Relaxed structures: MnZn3SeTe3

In MnZn3SeTe3 at 4 GPa, every Zn atom was replaced by Mg or Cd. Each began in the structure of MnZn3SeTe3, and the atoms and the lattice relaxed at 4 GPa within its symmetry.

MnMg3SeTe3 (Amm2), at 4 GPa, spin-polarized, relaxed in PBEsol (Quantum ESPRESSO):
{"group": "Amm2", "cell": {"a": 4.33, "b": 8.604, "c": 12.097}, "sites": [["Mg", "2a", 0, 0, 0.7537], ["Mg", "4e", 0.5, 0.2356, 0.0056], ["Mn", "2a", 0, 0, 0.2335], ["Se", "2b", 0.5, 0, 0.1312], ["Te", "2b", 0.5, 0, 0.6243], ["Te", "4d", 0, 0.237, 0.373]]}

MnCd3SeTe3 (Amm2), at 4 GPa, spin-polarized, relaxed in PBEsol (Quantum ESPRESSO):
{"group": "Amm2", "cell": {"a": 4.389, "b": 8.689, "c": 12.255}, "sites": [["Cd", "2a", 0, 0, 0.7588], ["Cd", "4e", 0.5, 0.2386, 0.0042], ["Mn", "2a", 0, 0, 0.2292], ["Se", "2b", 0.5, 0, 0.133], ["Te", "2b", 0.5, 0, 0.6282], ["Te", "4d", 0, 0.2304, 0.3712]]}
